Relaxed structures: Cu2InAlO4

In Cu2InAlO4, one O atom in 16 (next to 1 Al, 1 Cu and 2 In) was replaced by N or Cl. All runs used one cell of 32 atoms, in which the atoms and the lattice relaxed.

N substituting for O (next to 1 Al, 1 Cu and 2 In) in Cu2InAlO4 (P2/m), 1 in 16, spin-polarized, relaxed in r2SCAN (VASP):
32
Lattice="3.6156 0 5.6834 -5.4291 6.1269 0.0043 -5.4291 -6.1269 0.0043" pbc="T T T"
Cu -2.758 -1.607 0.01
Cu -8.187 -1.456 0.014
Cu -2.698 1.532 0.011
O -5.597 -3.013 1.826
O -2.547 -1.584 1.837
O -7.976 -1.479 1.841
O -0.168 -0.05 1.821
O -5.563 0.007 1.824
O -7.911 1.532 1.809
O -2.497 1.532 1.85
O -5.563 3.057 1.824
Al -6.338 -1.515 2.835
Al -0.909 -1.549 2.831
In -3.619 -0.01 2.821
Al -6.33 1.532 2.833
In -3.619 3.074 2.821
In -3.636 -3.097 2.928
In 1.793 0.033 2.924
Al -0.888 1.532 2.869
O -1.626 -3.067 3.842
O -7.055 0.004 3.846
O -1.696 -0.042 3.833
O -4.709 1.532 3.845
O -1.696 3.106 3.833
O 0.687 -1.579 3.864
O -4.742 -1.484 3.869
N 0.707 1.532 3.911
Cu -1.784 -3.022 5.683
Cu -1.818 -0.028 5.669
Cu -4.493 1.532 5.676
Cu -1.818 3.091 5.669
Cu -1.784 6.085 5.683

N substituting for O (next to 1 Al, 1 Cu and 2 In) in Cu2InAlO4 (P2/m), 1 in 16, spin-polarized, relaxed in PBEsol (Quantum ESPRESSO):
32
Lattice="3.6068 0 5.6623 -5.4144 6.1098 0.0033 -5.4144 -6.1098 0.0033" pbc="T T T"
Cu -2.746 -1.611 0.009
Cu -8.161 -1.444 0.013
Cu -2.691 1.527 0.007
O -5.577 -3.008 1.816
O -2.547 -1.583 1.825
O -7.962 -1.472 1.829
O -5.546 0.006 1.812
O -0.162 -0.046 1.813
O -7.899 1.527 1.797
O -2.497 1.527 1.833
O -5.546 3.049 1.812
Al -6.321 -1.512 2.824
Al -0.906 -1.543 2.821
In -3.609 -0.01 2.805
Al -6.312 1.527 2.822
In -3.609 3.065 2.805
In -3.624 -3.087 2.917
In 1.79 0.033 2.914
Al -0.887 1.527 2.856
O -1.624 -3.059 3.834
O -7.039 0.004 3.838
O -1.695 -0.04 3.82
O -4.687 1.527 3.832
O -1.695 3.095 3.82
O 0.695 -1.574 3.855
O -4.719 -1.48 3.858
N 0.709 1.527 3.899
Cu -1.821 -0.029 5.647
Cu -1.821 3.084 5.647
Cu -1.776 -3.012 5.664
Cu -4.474 1.527 5.652
Cu -1.776 6.067 5.664

Cl substituting for O (next to 1 Al, 1 Cu and 2 In) in Cu2InAlO4 (P2/m), 1 in 16, relaxed in r2SCAN (VASP):
32
Lattice="3.5665 0 5.6456 -5.534 6.143 0.118 -5.534 -6.143 0.118" pbc="T T T"
Cu -5.357 -3.066 0.119
Cu -10.891 -0.006 0.237
Cu -3.952 1.536 0.291
O -2.568 -1.463 1.865
O -5.765 -0.05 1.949
O -0.184 0.113 1.886
O -2.781 1.536 1.898
O -5.765 3.121 1.949
O -5.718 -3.185 2.004
O -8.102 -1.608 1.983
O -8.105 1.536 1.997
Al -1.165 1.536 2.69
In -3.668 -3.026 2.785
Al -0.956 -1.513 2.889
In -9.202 -0.045 2.903
Al -6.49 -1.558 3.007
In -3.777 -0.017 2.953
Al -6.496 1.536 2.995
In -3.777 3.088 2.953
O 0.704 -1.479 3.816
O -1.683 -3.022 3.878
O -4.83 -1.592 3.934
O -1.719 0.03 3.871
O -4.882 1.536 3.947
O -1.719 3.041 3.871
O -7.217 -0.049 3.996
Cl 1.36 1.536 4.629
Cu 0.812 -1.58 5.668
Cu -2.082 -0.103 5.723
Cu -2.082 3.174 5.723
Cu -4.722 -1.492 5.786
Cu -4.747 1.536 5.792

Cl substituting for O (next to 1 Al, 1 Cu and 2 In) in Cu2InAlO4 (P2/m), 1 in 16, relaxed in PBEsol (Quantum ESPRESSO):
32
Lattice="3.557 0 5.6098 -5.5265 6.129 0.1217 -5.5265 -6.129 0.1217" pbc="T T T"
Cu -5.351 -3.056 0.125
Cu -10.878 -0.009 0.246
Cu -3.919 1.532 0.26
O -2.577 -1.462 1.852
O -5.761 -0.045 1.936
O -0.193 0.103 1.867
O -2.789 1.532 1.887
O -5.761 3.11 1.936
O -5.719 -3.167 1.988
O -8.103 -1.602 1.974
O -8.102 1.532 1.982
Al -1.163 1.532 2.69
In -3.673 -3.023 2.767
Al -0.959 -1.511 2.872
In -9.199 -0.041 2.888
In -3.777 -0.017 2.937
In -3.777 3.082 2.937
Al -6.486 -1.553 2.994
Al -6.491 1.532 2.986
O 0.706 -1.475 3.799
O -1.684 -3.017 3.864
O -4.821 -1.59 3.921
O -1.724 0.028 3.86
O -4.87 1.532 3.933
O -1.724 3.037 3.86
O -7.21 -0.048 3.986
Cl 1.395 1.532 4.621
Cu 0.804 -1.576 5.634
Cu -2.078 -0.096 5.694
Cu -2.078 3.16 5.694
Cu -4.723 -1.489 5.756
Cu -4.747 1.532 5.76
